Relaxed structures: Mn3Pd4Zn

One point defect at a time was put into Mn3Pd4Zn: Mn vacancy (next to 4 Mn and 8 Pd); Pd vacancy. The perfect cell has 32 atoms. Its lattice was held, and the atoms relaxed.

A neutral Mn vacancy (next to 4 Mn and 8 Pd) in Mn3Pd4Zn (I4/mmm), 32-atom cell, spin-polarized, relaxed in r2SCAN:
{"group": "I4mm", "cell": {"a": 5.787, "c": 27.978}, "sites": [["Mn", "2a", 0, 0, 0.2496], ["Mn", "2a", 0, 0, 0.375], ["Mn", "2a", 0, 0, 0.6243], ["Mn", "2a", 0, 0, 0.746], ["Mn", "2a", 0, 0, 0.8762], ["Mn", "4b", 0, 0.5, 0.0017], ["Mn", "4b", 0, 0.5, 0.1254], ["Mn", "4b", 0, 0.5, 0.3744], ["Pd", "8c", 0.2454, 0.2454, 0.0633], ["Pd", "8c", 0.2464, 0.2464, 0.1867], ["Pd", "8c", 0.2485, 0.2485, 0.8105], ["Pd", "8c", 0.2486, 0.2486, 0.4395], ["Zn", "2a", 0, 0, 0.0008], ["Zn", "2a", 0, 0, 0.504], ["Zn", "4b", 0, 0.5, 0.2484]]}

A neutral Mn vacancy (next to 4 Mn and 8 Pd) in Mn3Pd4Zn (I4/mmm), 32-atom cell, spin-polarized, relaxed in PBEsol:
{"group": "I4mm", "cell": {"a": 5.608, "c": 28.393}, "sites": [["Mn", "2a", 0, 0, 0.2493], ["Mn", "2a", 0, 0, 0.3753], ["Mn", "2a", 0, 0, 0.6243], ["Mn", "2a", 0, 0, 0.7466], ["Mn", "2a", 0, 0, 0.876], ["Mn", "4b", 0, 0.5, 0.0015], ["Mn", "4b", 0, 0.5, 0.1254], ["Mn", "4b", 0, 0.5, 0.3744], ["Pd", "8c", 0.2462, 0.2462, 0.0637], ["Pd", "8c", 0.2471, 0.2471, 0.1862], ["Pd", "8c", 0.2491, 0.2491, 0.4386], ["Pd", "8c", 0.2492, 0.2492, 0.8115], ["Zn", "2a", 0, 0, 0.0008], ["Zn", "2a", 0, 0, 0.5032], ["Zn", "4b", 0, 0.5, 0.2488]]}

A neutral Pd vacancy in Mn3Pd4Zn (I4/mmm), 32-atom cell, spin-polarized, relaxed in r2SCAN:
31
Lattice="4.0921 4.0921 0 4.0921 -4.0921 0 -4.0921 0 -13.9892" pbc="T T T"
Pd 0 -2.046 -12.271
Pd -2.046 0 -12.252
Pd 2.046 0 -12.29
Pd 0 2.046 -12.271
Mn 2.046 -2.035 -10.492
Mn 0.01 0 -10.464
Mn 4.082 0 -10.464
Mn 2.046 2.035 -10.492
Pd 0 -2.046 -8.673
Pd -2.046 0 -8.695
Pd 2.046 0 -8.668
Pd 0 2.046 -8.673
Zn 0 0 -6.968
Zn 4.092 0 -6.968
Mn 2.046 -2.116 -6.937
Mn 2.046 2.116 -6.937
Pd 4.092 -2.046 -5.281
Pd 2.046 0 -5.289
Pd 4.092 2.046 -5.281
Mn -0.018 0 -3.552
Mn 4.11 0 -3.552
Mn 2.046 -2.066 -3.522
Mn 2.046 2.066 -3.522
Pd 4.092 -2.046 -1.76
Pd 2.046 0 -1.752
Pd 6.138 0 -1.754
Pd 4.092 2.046 -1.76
Zn 2.046 -2.045 -0.013
Mn 0.01 0 -0.014
Mn 4.082 0 -0.014
Zn 2.046 2.045 -0.013

A neutral Pd vacancy in Mn3Pd4Zn (I4/mmm), 32-atom cell, spin-polarized, relaxed in PBEsol:
31
Lattice="3.9651 3.9651 0 3.9651 -3.9651 0 -3.9651 0 -14.1966" pbc="T T T"
Pd 0 -1.983 -12.428
Pd -1.983 0 -12.417
Pd 1.983 0 -12.442
Pd 0 1.983 -12.428
Mn 1.983 -1.974 -10.646
Mn 0.006 0 -10.616
Mn 3.959 0 -10.616
Mn 1.983 1.974 -10.646
Pd 0 -1.983 -8.826
Pd -1.983 0 -8.832
Pd 1.983 0 -8.821
Pd 0 1.983 -8.826
Zn -0.006 0 -7.063
Zn 3.971 0 -7.063
Mn 1.983 -2.035 -7.042
Mn 1.983 2.035 -7.042
Pd 3.965 -1.983 -5.341
Pd 1.983 0 -5.332
Pd 3.965 1.983 -5.341
Mn 1.983 -2.018 -3.577
Mn -0.035 0 -3.608
Mn 4 0 -3.608
Mn 1.983 2.018 -3.577
Pd 3.965 -1.983 -1.808
Pd 1.983 0 -1.817
Pd 5.948 0 -1.791
Pd 3.965 1.983 -1.808
Zn 1.983 -1.981 -0.015
Mn 0.012 0 -0.014
Mn 3.953 0 -0.014
Zn 1.983 1.981 -0.015
